Relaxed structures: Sr2Au6AgZn

One point defect at a time was put into Sr2Au6AgZn: Sr vacancy; Zn interstitial; H interstitial. The perfect cell has 30 atoms. Its lattice was held, and the atoms relaxed.

A neutral Sr vacancy in Sr2Au6AgZn (C2/m), 30-atom cell, relaxed in r2SCAN:
29
Lattice="-6.1689 0 6.692 6.5865 0 6.7494 6.3777 8.241 0.0287" pbc="T T T"
Ag 0.019 0 0.028
Sr 1.909 2.698 1.244
Au 4.828 4.149 1.816
Au 4.764 6.877 1.771
Au 0.738 0 2.685
Zn 3.26 0 3.374
Zn 3.313 5.512 3.415
Au -0.567 2.668 4.063
Au 5.811 5.573 4.092
Au 1.768 4.099 4.933
Au 1.713 6.856 4.92
Au 1.805 1.379 4.961
Au 8.183 6.862 4.989
Sr 4.754 2.782 5.398
Ag 0.147 2.715 6.706
Ag 6.525 5.526 6.735
Sr 2.034 0 7.988
Sr 2.118 5.543 7.965
Au 4.973 1.364 8.492
Au 5.036 4.092 8.537
Au -1.343 1.424 8.652
Au 5.035 6.817 8.681
Au 1.059 2.782 9.306
Au 7.437 5.459 9.334
Zn 3.522 2.729 10.136
Au -0.403 0 10.868
Au 1.922 1.385 11.64
Au 1.977 4.142 11.654
Sr 4.962 5.459 12.119

A neutral Sr vacancy in Sr2Au6AgZn (C2/m), 30-atom cell, relaxed in PBEsol:
29
Lattice="-6.1238 0 6.6316 6.5066 0 6.6592 6.3152 8.1743 0.0138" pbc="T T T"
Ag 0.02 0 0.031
Sr 1.847 2.685 1.264
Au 4.708 6.819 1.727
Au 4.771 4.107 1.781
Au 0.67 0 2.706
Zn 3.217 0 3.316
Zn 3.278 5.47 3.372
Au -0.519 2.636 3.973
Au 5.796 5.539 3.987
Au 1.791 1.367 4.914
Au 1.746 4.066 4.878
Au 1.693 6.801 4.876
Au 8.107 6.808 4.928
Sr 4.722 2.76 5.309
Ag 0.141 2.701 6.628
Ag 6.456 5.473 6.642
Sr 1.971 0 7.914
Sr 2.038 5.49 7.909
Au 4.899 1.355 8.372
Au 4.962 4.067 8.426
Au -1.356 1.4 8.519
Au 4.959 6.774 8.532
Au 0.98 2.751 9.246
Au 7.295 5.423 9.259
Zn 3.47 2.705 10.017
Au -0.383 0 10.699
Au 1.884 1.373 11.521
Au 1.938 4.108 11.524
Sr 4.914 5.414 11.954

A neutral Zn interstitial in Sr2Au6AgZn (C2/m), 30-atom cell, relaxed in r2SCAN:
31
Lattice="-6.1689 0 6.692 6.5865 0 6.7494 6.3777 8.241 0.0287" pbc="T T T"
Sr 1.739 3.019 1.462
Au 4.789 4.096 1.815
Au 4.808 6.861 1.843
Au 0.888 0 2.524
Zn 3.265 5.522 3.387
Zn 3.394 0 3.478
Au -0.55 2.848 4.068
Au 5.828 5.393 4.097
Au 1.788 1.393 4.905
Au 8.166 6.848 4.934
Au 1.795 4.135 4.953
Sr -1.36 0 5.078
Au 1.956 6.859 5.173
Sr 4.719 2.731 5.459
Ag 6.42 0 6.667
Ag 0.238 2.721 6.752
Ag 6.616 5.52 6.781
Zn -3.566 0 7.251
Sr 2.152 0 7.931
Sr 1.947 5.222 8.182
Au -1.569 1.382 8.319
Au 4.809 6.859 8.348
Au 4.997 4.145 8.536
Au 5.017 1.38 8.563
Au 0.877 2.464 9.5
Au 7.255 5.777 9.529
Zn 3.474 2.719 10.108
Au -0.234 0 10.646
Au 2.003 4.106 11.674
Au 2.165 1.382 11.894
Sr 4.928 5.509 12.18

A neutral Zn interstitial in Sr2Au6AgZn (C2/m), 30-atom cell, relaxed in PBEsol:
31
Lattice="-6.1238 0 6.6316 6.5066 0 6.6592 6.3152 8.1743 0.0138" pbc="T T T"
Sr 1.714 2.986 1.439
Au 4.742 4.062 1.784
Au 4.762 6.806 1.803
Au 0.852 0 2.521
Zn 3.225 5.476 3.335
Zn 3.36 0 3.44
Au -0.531 2.812 4.002
Au 5.784 5.363 4.016
Au 1.759 1.38 4.854
Au 1.763 4.102 4.899
Au 8.074 6.794 4.868
Sr -1.361 0 5.035
Au 1.909 6.806 5.092
Sr 4.673 2.713 5.384
Ag 6.347 0 6.577
Ag 0.219 2.699 6.675
Ag 6.534 5.475 6.689
Zn -3.556 0 7.183
Sr 2.091 0 7.856
Sr 1.905 5.188 8.084
Au -1.56 1.369 8.239
Au 4.756 6.805 8.252
Au 4.953 1.368 8.448
Au 4.934 4.112 8.43
Au 0.816 2.476 9.414
Au 7.131 5.698 9.428
Zn 3.416 2.698 9.98
Au -0.219 0 10.501
Au 1.954 4.073 11.544
Au 2.101 1.369 11.738
Sr 4.864 5.461 12.029

A neutral H interstitial in Sr2Au6AgZn (C2/m), 30-atom cell, relaxed in r2SCAN:
{"group": "P-1", "cell": {"a": 9.102, "b": 9.431, "c": 10.421, "alpha": 115.43, "beta": 114.38, "gamma": 93.03}, "sites": [["Ag", "1b", 0, 0, 0.5], ["Ag", "2i", 0.3359, 0.344, 0.1658], ["Au", "2i", 0.0086, 0.7906, 0.0022], ["Au", "2i", 0.1409, 0.7427, 0.4874], ["Au", "2i", 0.1552, 0.4182, 0.3293], ["Au", "2i", 0.1628, 0.5748, 0.1452], ["Au", "2i", 0.1801, 0.914, 0.3337], ["Au", "2i", 0.3218, 0.5887, 0.6649], ["Au", "2i", 0.3467, 0.0769, 0.6655], ["Au", "2i", 0.4719, 0.0829, 0.1667], ["Au", "2i", 0.4862, 0.7547, 0.9988], ["H", "1a", 0, 0, 0], ["Sr", "2i", 0.1354, 0.9206, 0.82], ["Sr", "2i", 0.2185, 0.4054, 0.8332], ["Sr", "2i", 0.4611, 0.2626, 0.5039], ["Zn", "1g", 0, 0.5, 0.5], ["Zn", "2i", 0.329, 0.8243, 0.1627]]}

A neutral H interstitial in Sr2Au6AgZn (C2/m), 30-atom cell, relaxed in PBEsol:
{"group": "P-1", "cell": {"a": 9.027, "b": 9.31, "c": 10.33, "alpha": 115.35, "beta": 114.44, "gamma": 92.94}, "sites": [["Ag", "1b", 0, 0, 0.5], ["Ag", "2i", 0.3356, 0.3438, 0.1657], ["Au", "2i", 0.0083, 0.7903, 0.0018], ["Au", "2i", 0.1466, 0.7435, 0.488], ["Au", "2i", 0.1553, 0.4175, 0.3293], ["Au", "2i", 0.158, 0.5749, 0.1467], ["Au", "2i", 0.179, 0.9149, 0.3331], ["Au", "2i", 0.3226, 0.5882, 0.6648], ["Au", "2i", 0.3464, 0.077, 0.6651], ["Au", "2i", 0.4761, 0.0828, 0.1661], ["Au", "2i", 0.4869, 0.7541, 0.9989], ["H", "1a", 0, 0, 0], ["Sr", "2i", 0.1374, 0.9207, 0.8194], ["Sr", "2i", 0.2163, 0.4047, 0.8331], ["Sr", "2i", 0.4626, 0.263, 0.5034], ["Zn", "1g", 0, 0.5, 0.5], ["Zn", "2i", 0.3289, 0.8237, 0.1625]]}
